Relaxed structures: Cr2InSe4

In Cr2InSe4, one In atom in 4 was replaced by Al, Zn or Cd. All runs used one cell of 28 atoms, in which the atoms and the lattice relaxed.

Cr2InSe4 (I41/amd), spin-polarized, relaxed in PBEsol:
{"group": "I4_1/amd", "origin": 2, "cell": {"a": 7.638, "c": 10.791}, "sites": [["Cr", "8d", 0, 0, 0.5], ["In", "4a", 0, 0.25, 0.875], ["Se", "16h", 0, 0.0336, 0.2665]]}

Al substituting for In in Cr2InSe4 (I41/amd), 1 in 4, spin-polarized, relaxed in PBEsol:
{"group": "P-4m2", "cell": {"a": 7.579, "c": 10.731}, "sites": [["Al", "1a", 0, 0, 0], ["Cr", "4j", 0, 0.248, 0.3698], ["Cr", "4k", 0.2463, 0.5, 0.1207], ["In", "1c", 0.5, 0.5, 0.5], ["In", "2g", 0, 0.5, 0.7501], ["Se", "4j", 0, 0.2199, 0.606], ["Se", "4j", 0, 0.2665, 0.1303], ["Se", "4k", 0.2145, 0.5, 0.3535], ["Se", "4k", 0.2854, 0.5, 0.8889]]}

Al substituting for In in Cr2InSe4 (I41/amd), 1 in 4, spin-polarized, relaxed in r2SCAN:
{"group": "P-4m2", "cell": {"a": 7.67, "c": 10.855}, "sites": [["Al", "1a", 0, 0, 0], ["Cr", "4j", 0, 0.2475, 0.3702], ["Cr", "4k", 0.2459, 0.5, 0.1211], ["In", "1c", 0.5, 0.5, 0.5], ["In", "2g", 0, 0.5, 0.7507], ["Se", "4j", 0, 0.2238, 0.6087], ["Se", "4j", 0, 0.2621, 0.1287], ["Se", "4k", 0.2196, 0.5, 0.3569], ["Se", "4k", 0.281, 0.5, 0.8874]]}

Al substituting for In in Cr2InSe4 (I41/amd), 1 in 4, spin-polarized, relaxed in HISS:
{"group": "P-4m2", "cell": {"a": 7.533, "c": 11.234}, "sites": [["Al", "1a", 0, 0, 0], ["Cr", "4j", 0, 0.2493, 0.3685], ["Cr", "4k", 0.2494, 0.5, 0.1177], ["In", "1c", 0.5, 0.5, 0.5], ["In", "2g", 0, 0.5, 0.75], ["Se", "4j", 0, 0.2312, 0.617], ["Se", "4j", 0, 0.2687, 0.1168], ["Se", "4k", 0.2341, 0.5, 0.3493], ["Se", "4k", 0.2765, 0.5, 0.8929]]}

Zn substituting for In in Cr2InSe4 (I41/amd), 1 in 4, spin-polarized, relaxed in PBEsol:
{"group": "P-4m2", "cell": {"a": 7.567, "c": 10.709}, "sites": [["Cr", "4j", 0, 0.2485, 0.3695], ["Cr", "4k", 0.2438, 0.5, 0.1221], ["In", "1c", 0.5, 0.5, 0.5], ["In", "2g", 0, 0.5, 0.7511], ["Se", "4j", 0, 0.2198, 0.6067], ["Se", "4j", 0, 0.2697, 0.1326], ["Se", "4k", 0.2153, 0.5, 0.3554], ["Se", "4k", 0.2851, 0.5, 0.8896], ["Zn", "1a", 0, 0, 0]]}

Zn substituting for In in Cr2InSe4 (I41/amd), 1 in 4, spin-polarized, relaxed in r2SCAN:
{"group": "P-4m2", "cell": {"a": 7.662, "c": 10.834}, "sites": [["Cr", "4j", 0, 0.248, 0.3699], ["Cr", "4k", 0.2435, 0.5, 0.1226], ["In", "1c", 0.5, 0.5, 0.5], ["In", "2g", 0, 0.5, 0.7517], ["Se", "4j", 0, 0.2234, 0.6091], ["Se", "4j", 0, 0.2679, 0.132], ["Se", "4k", 0.2201, 0.5, 0.3585], ["Se", "4k", 0.2813, 0.5, 0.8882], ["Zn", "1a", 0, 0, 0]]}

Zn substituting for In in Cr2InSe4 (I41/amd), 1 in 4, spin-polarized, relaxed in HISS:
{"group": "P-4m2", "cell": {"a": 7.552, "c": 11.09}, "sites": [["Cr", "4j", 0, 0.2481, 0.3644], ["Cr", "4k", 0.246, 0.5, 0.1202], ["In", "1c", 0.5, 0.5, 0.5], ["In", "2g", 0, 0.5, 0.7517], ["Se", "4j", 0, 0.2306, 0.6136], ["Se", "4j", 0, 0.2719, 0.1246], ["Se", "4k", 0.231, 0.5, 0.353], ["Se", "4k", 0.2766, 0.5, 0.892], ["Zn", "1a", 0, 0, 0]]}

Cd substituting for In in Cr2InSe4 (I41/amd), 1 in 4, spin-polarized, relaxed in PBEsol:
{"group": "P-4m2", "cell": {"a": 7.615, "c": 10.776}, "sites": [["Cd", "1a", 0, 0, 0], ["Cr", "4j", 0, 0.25, 0.3739], ["Cr", "4k", 0.2473, 0.5, 0.1253], ["In", "1c", 0.5, 0.5, 0.5], ["In", "2g", 0, 0.5, 0.751], ["Se", "4j", 0, 0.2174, 0.6083], ["Se", "4j", 0, 0.2805, 0.1407], ["Se", "4k", 0.2168, 0.5, 0.3589], ["Se", "4k", 0.2836, 0.5, 0.8917]]}

Cd substituting for In in Cr2InSe4 (I41/amd), 1 in 4, spin-polarized, relaxed in r2SCAN:
{"group": "P-4m2", "cell": {"a": 7.712, "c": 10.909}, "sites": [["Cd", "1a", 0, 0, 0], ["Cr", "4j", 0, 0.25, 0.3741], ["Cr", "4k", 0.2469, 0.5, 0.1259], ["In", "1c", 0.5, 0.5, 0.5], ["In", "2g", 0, 0.5, 0.7511], ["Se", "4j", 0, 0.2212, 0.6105], ["Se", "4j", 0, 0.2789, 0.1402], ["Se", "4k", 0.2217, 0.5, 0.3617], ["Se", "4k", 0.2796, 0.5, 0.8899]]}

Cd substituting for In in Cr2InSe4 (I41/amd), 1 in 4, spin-polarized, relaxed in HISS:
{"group": "P-4m2", "cell": {"a": 7.794, "c": 10.603}, "sites": [["Cd", "1a", 0, 0, 0], ["Cr", "4j", 0, 0.2546, 0.375], ["Cr", "4k", 0.2482, 0.5, 0.1257], ["In", "1c", 0.5, 0.5, 0.5], ["In", "2g", 0, 0.5, 0.744], ["Se", "4j", 0, 0.2243, 0.6169], ["Se", "4j", 0, 0.2862, 0.1341], ["Se", "4k", 0.2296, 0.5, 0.3629], ["Se", "4k", 0.2798, 0.5, 0.8859]]}
